Relaxed structures: FePd2Pt

In FePd2Pt, the spins of the Fe atoms were started parallel, alternating in sign from one plane of Fe to the next, or absent. Indices refer to the conventional cell of the ordered crystal (Fmmm). The atoms, the lattice and the sizes of the moments relaxed in each state.

FePd2Pt (Fmmm), spins ferromagnetic, relaxed in PBE:
{"group": "Fmmm", "cell": {"a": 5.521, "b": 7.626, "c": 11.202}, "sites": [["Fe", "8f", 0.25, 0.25, 0.25], ["Pd", "8e", 0.25, 0.25, 0], ["Pd", "8i", 0, 0, 0.3697], ["Pt", "8i", 0, 0, 0.129]]}

FePd2Pt (Fmmm), spins alternating (001) planes, relaxed in PBE:
{"group": "Fmmm", "cell": {"a": 5.526, "b": 7.629, "c": 11.175}, "sites": [["Fe", "8f", 0.25, 0.25, 0.25], ["Pd", "8e", 0.25, 0.25, 0], ["Pd", "8i", 0, 0, 0.3694], ["Pt", "8i", 0, 0, 0.1295]]}

FePd2Pt (Fmmm), spins alternating (010) planes, relaxed in PBE:
{"group": "Fmmm", "cell": {"a": 5.516, "b": 7.602, "c": 11.243}, "sites": [["Fe", "8f", 0.25, 0.25, 0.25], ["Pd", "8e", 0.25, 0.25, 0], ["Pd", "8i", 0, 0, 0.3699], ["Pt", "8i", 0, 0, 0.1292]]}

FePd2Pt (Fmmm), spins alternating (100) planes, relaxed in PBE:
{"group": "Fmmm", "cell": {"a": 5.56, "b": 7.483, "c": 11.345}, "sites": [["Fe", "8f", 0.25, 0.25, 0.25], ["Pd", "8e", 0.25, 0.25, 0], ["Pd", "8i", 0, 0, 0.3686], ["Pt", "8i", 0, 0, 0.1306]]}

FePd2Pt (Fmmm), no spin, relaxed in PBE:
{"group": "Fmmm", "cell": {"a": 5.482, "b": 7.476, "c": 11.071}, "sites": [["Fe", "8f", 0.25, 0.25, 0.25], ["Pd", "8e", 0.25, 0.25, 0], ["Pd", "8i", 0, 0, 0.3685], ["Pt", "8i", 0, 0, 0.1325]]}
